PbAg2C2O6 (P-3)

PbAg2C2O6 was modelled from CaAg2C2O6 (P-3) by replacing Ca by Pb.

r2SCAN+rVV10: meta-GGA DFT (VASP), gave the structure
HSE06: hybrid DFT (VASP), at the r2SCAN+rVV10 geometry
rev-vdW-DF2: plane-wave DFT (VASP), relaxed for itself
DSH: dielectric-dependent hybrid DFT (VASP), at the r2SCAN+rVV10 geometry

Computing times, on virtual CPUs of a shared Intel Xeon server
Method | k-points | One run
r2SCAN+rVV10 (VASP) | 6×6×4 | 4.5 min on 2 CPUs
rev-vdW-DF2 (VASP) | 6×6×4 | 2.8 min on 1 CPU
SCAN (VASP) | 6×6×4 | 5.4 min on 1 CPU
mBEEF (VASP) | 6×6×4 | 4.8 min on 1 CPU
DSH (VASP) | 3×3×3 | 3.8 min on 12 CPUs
HSE06 (VASP) | 3×3×3 | 3.4 min on 12 CPUs
HSE06+BSE (VASP) | 7×7×5 | 34 min on 16 CPUs
One run is the wall time to compute the 11-atom cell from scratch, at fixed geometry with those k-points, plus any analysis of its bands, orbitals and charges, which differs between methods. One run of DSH (VASP) leaves out the run for its permittivity. The time of a method with +BSE in its name includes its semilocal bands and screening, but not the run whose gap it borrows.

A machine-learned potential finds that this structure, once disturbed, distorts and gains at least 40 meV per atom. The DSH k-mesh misses a band edge, which was reached by a step of 0.09 eV along the r2SCAN+rVV10 bands. Spin-orbit coupling is left out of the properties listed below, though the crystal holds Pb. The formation energy's elemental references include diamond-cubic C. DSH is the doubly screened hybrid on PBE, with full exact exchange at short range, a share 1/ε∞ at long range, and a range that follows from the valence electrons' density. By the cell's electronic permittivity in PBEsol, 1/ε∞ is 24.8%.

Trigonal, P-3 (No. 147), with a = 5.473 Å, c = 5.956 Å
C 2d (2/3, 1/3, 0.249)
O 6g (0.4159, 0.3015, 0.249)
Pb 1a (0, 0, 0)
Ag 2d (1/3, 2/3, 0.282)

Ag has 3 O at 2.27 Å; Pb has 6 O at 2.52 Å; C has 3 O at 1.29 Å.

Property | Method and value
Band gap (eV) | r2SCAN+rVV10 gives 3.19, HSE06 gives 4.34, rev-vdW-DF2 gives 2.74, DSH gives 5.61
Formation energy (eV/atom) | r2SCAN+rVV10 gives −1.098, rev-vdW-DF2 gives −1.071
Volume per atom (Å³) | r2SCAN+rVV10 gives 14.05, rev-vdW-DF2 gives 14.58
Harmonic-mean electron mass (m_e) | r2SCAN+rVV10 gives 1.270
Harmonic-mean hole mass (m_e) | r2SCAN+rVV10 gives 3.23

In r2SCAN+rVV10 the gap is indirect; the valence edge is mainly O p and Ag d. Excitons were added by the Bethe-Salpeter equation (HSE06+BSE, in VASP), on r2SCAN bands moved rigidly to the gap of HSE06. In tests, such excitons' binding energies lay 10 to 90% above those of published calculations. The ions are held still. In a polar crystal their screening weakens the real binding, at times severalfold if it is well under 1 eV. The equation's k-mesh and limited bands can put its refractive index 5% off, or 10% near the absorption edge. HSE06's gap is often 1 to 3 eV too narrow in a wide-gap crystal, and about 1 eV in a thin film, which puts the excitons too low by as much, and an index up to 15% too high. In HSE06+BSE, the lowest direct exciton's binding energy is 0.82 eV, the lowest bright exciton's energy is 3.59 eV and the mean refractive index at 589 nm is 2.01. The binding energy counts from the smallest direct gap, and that exciton is bright.